Crystal record: Au8PbGe3 (P-4m2)

Au8PbGe3 was built from Au2Pb (Fd-3m) by replacing 75% of the Pb by Ge in an ordered pattern.

Method
r2SCAN: meta-GGA DFT (our DFT code), gave the structure
PBEsol: plane-wave DFT (our DFT code), relaxed for itself
SevenNet-l3i5: machine-learned potential, relaxed for itself

Computing times, on virtual CPUs of a shared Intel Xeon (Granite Rapids) server
Method | k-points | One run
r2SCAN (our DFT code) | 5×5×4 | 3.1 min on 1 CPU
r2SCAN (VASP) | 5×5×4 | not given
PBEsol (our DFT code) | 5×5×4 | 1.9 min on 1 CPU
SevenNet-l3i5 | n/a | under 1 s on 1 CPU
One run is the wall time to compute the 12-atom cell from scratch, at fixed geometry with those k-points, plus any analysis of its bands, orbitals and charges, which differs between methods.

A machine-learned potential finds that this structure, once disturbed, distorts and gains at least 127 meV per atom. The density of states is a broadened average over interpolated bands, and can be 20% or more from the value at the Fermi level itself.

Structure
{"space_group": "P-4m2 (No. 115)", "abc_angstrom": [5.497, 5.497, 8.14], "angles": [90, 90, 90], "sites": [["Au", "4j", 0.2462, 0, 0.366], ["Au", "4k", 0.5, 0.2516, 0.122], ["Ge", "2g", 0, 0.5, 0.3441], ["Pb", "1a", 0, 0, 0], ["Ge", "1c", 0.5, 0.5, 0.5]]}

Properties
Method | Formation energy (eV/atom) | Volume per atom (Å³) | Density of states within 0.4 eV of E_F (states/eV per atom)
r2SCAN | 0.211 | 20.50 | 0.37
PBEsol | 0.140 | 19.63 | 0.40
SevenNet-l3i5 | 0.087 | 21.18 | n/a

It has no band gap in r2SCAN.

Stability
At 0 K, PBEsol finds it unstable, with imaginary vibration at the zone centre (down to 55i cm⁻¹). In r2SCAN it is unstable against its elements.